Relaxed structures: PtNi3Ge4

A uniaxial stress strained PtNi3Ge4 along [010]. Positive strain is tensile. Indices refer to the conventional cell of the ordered crystal (Pm). The atoms and the rest of the lattice relaxed, so that the only stress is the imposed one.

PtNi3Ge4 (Pm), relaxed in BLYP (VASP):
{"group": "Pm", "cell": {"a": 5.545, "b": 3.661, "c": 6.205, "beta": 90.03}, "sites": [["Ge", "1a", 0.2123, 0, 0.5752], ["Ge", "1a", 0.6852, 0, 0.921], ["Ge", "1b", 0.3005, 0.5, 0.1037], ["Ge", "1b", 0.794, 0.5, 0.4042], ["Ni", "1a", 0.5036, 0, 0.2936], ["Ni", "1a", 0.9972, 0, 0.2059], ["Ni", "1b", 0.504, 0.5, 0.6952], ["Pt", "1b", 0.0031, 0.5, 0.8011]]}

PtNi3Ge4 (Pm), +1.5% uniaxial strain along [010], relaxed in r2SCAN (VASP):
{"group": "Pm", "cell": {"a": 5.377, "b": 3.57, "c": 5.906, "beta": 90.08}, "sites": [["Ge", "1a", 0.2007, 0, 0.5746], ["Ge", "1a", 0.6752, 0, 0.9199], ["Ge", "1b", 0.3137, 0.5, 0.1037], ["Ge", "1b", 0.8035, 0.5, 0.4027], ["Ni", "1a", 0.0018, 0, 0.1972], ["Ni", "1a", 0.509, 0, 0.3038], ["Ni", "1b", 0.4982, 0.5, 0.6896], ["Pt", "1b", 0.9978, 0.5, 0.8085]]}

PtNi3Ge4 (Pm), +1.5% uniaxial strain along [010], relaxed in PBEsol (GPAW):
{"group": "Pm", "cell": {"a": 5.37, "b": 3.564, "c": 5.839, "beta": 90.14}, "sites": [["Ge", "1a", 0.1987, 0, 0.5765], ["Ge", "1a", 0.672, 0, 0.9172], ["Ge", "1b", 0.3156, 0.5, 0.1073], ["Ge", "1b", 0.8064, 0.5, 0.4001], ["Ni", "1a", 0.0036, 0, 0.1939], ["Ni", "1a", 0.5116, 0, 0.3076], ["Ni", "1b", 0.4963, 0.5, 0.6857], ["Pt", "1b", 0.9958, 0.5, 0.8118]]}

PtNi3Ge4 (Pm), +3% uniaxial strain along [010], relaxed in r2SCAN (VASP):
{"group": "Pm", "cell": {"a": 5.345, "b": 3.623, "c": 5.877, "beta": 90.06}, "sites": [["Ge", "1a", 0.201, 0, 0.5772], ["Ge", "1a", 0.6756, 0, 0.9176], ["Ge", "1b", 0.3137, 0.5, 0.1062], ["Ge", "1b", 0.803, 0.5, 0.4001], ["Ni", "1a", 0.0022, 0, 0.1976], ["Ni", "1a", 0.5091, 0, 0.303], ["Ni", "1b", 0.4979, 0.5, 0.6904], ["Pt", "1b", 0.9975, 0.5, 0.8078]]}

PtNi3Ge4 (Pm), +3% uniaxial strain along [010], relaxed in PBEsol (GPAW):
{"group": "Pm", "cell": {"a": 5.337, "b": 3.617, "c": 5.807, "beta": 90.12}, "sites": [["Ge", "1a", 0.1986, 0, 0.5792], ["Ge", "1a", 0.6721, 0, 0.9147], ["Ge", "1b", 0.316, 0.5, 0.11], ["Ge", "1b", 0.8061, 0.5, 0.3973], ["Ni", "1a", 0.0042, 0, 0.194], ["Ni", "1a", 0.5118, 0, 0.3071], ["Ni", "1b", 0.4959, 0.5, 0.6862], ["Pt", "1b", 0.9954, 0.5, 0.8115]]}

PtNi3Ge4 (Pm), +4.5% uniaxial strain along [010], relaxed in r2SCAN (VASP):
{"group": "Pm", "cell": {"a": 5.31, "b": 3.675, "c": 5.857, "beta": 90.05}, "sites": [["Ge", "1a", 0.2017, 0, 0.5799], ["Ge", "1a", 0.6762, 0, 0.9155], ["Ge", "1b", 0.3133, 0.5, 0.1085], ["Ge", "1b", 0.8021, 0.5, 0.3976], ["Ni", "1a", 0.0027, 0, 0.1982], ["Ni", "1a", 0.5091, 0, 0.3018], ["Ni", "1b", 0.4977, 0.5, 0.6917], ["Pt", "1b", 0.9972, 0.5, 0.8068]]}

PtNi3Ge4 (Pm), +4.5% uniaxial strain along [010], relaxed in PBEsol (GPAW):
{"group": "Pm", "cell": {"a": 5.306, "b": 3.669, "c": 5.775, "beta": 90.1}, "sites": [["Ge", "1a", 0.1986, 0, 0.5822], ["Ge", "1a", 0.6721, 0, 0.9121], ["Ge", "1b", 0.3163, 0.5, 0.1126], ["Ge", "1b", 0.8059, 0.5, 0.3944], ["Ni", "1a", 0.0047, 0, 0.1941], ["Ni", "1a", 0.512, 0, 0.3066], ["Ni", "1b", 0.4954, 0.5, 0.6869], ["Pt", "1b", 0.995, 0.5, 0.8111]]}

PtNi3Ge4 (Pm), +4.5% uniaxial strain along [010], other dimensions held, relaxed in r2SCAN (VASP):
{"group": "Pm", "cell": {"a": 5.407, "b": 3.675, "c": 5.936, "beta": 90.11}, "sites": [["Ge", "1a", 0.203, 0, 0.5785], ["Ge", "1a", 0.6796, 0, 0.9175], ["Ge", "1b", 0.311, 0.5, 0.1054], ["Ge", "1b", 0.8002, 0.5, 0.4001], ["Ni", "1a", 0.0007, 0, 0.2001], ["Ni", "1a", 0.5065, 0, 0.3001], ["Ni", "1b", 0.4997, 0.5, 0.6927], ["Pt", "1b", 0.9991, 0.5, 0.8055]]}

PtNi3Ge4 (Pm), +4.5% uniaxial strain along [010], other dimensions held, relaxed in PBEsol (GPAW):
{"group": "Pm", "cell": {"a": 5.401, "b": 3.669, "c": 5.874, "beta": 90.16}, "sites": [["Ge", "1a", 0.2008, 0, 0.5803], ["Ge", "1a", 0.6761, 0, 0.9146], ["Ge", "1b", 0.3132, 0.5, 0.1093], ["Ge", "1b", 0.8033, 0.5, 0.3976], ["Ni", "1a", 0.0025, 0, 0.1962], ["Ni", "1a", 0.5092, 0, 0.3043], ["Ni", "1b", 0.4978, 0.5, 0.6884], ["Pt", "1b", 0.9971, 0.5, 0.8093]]}
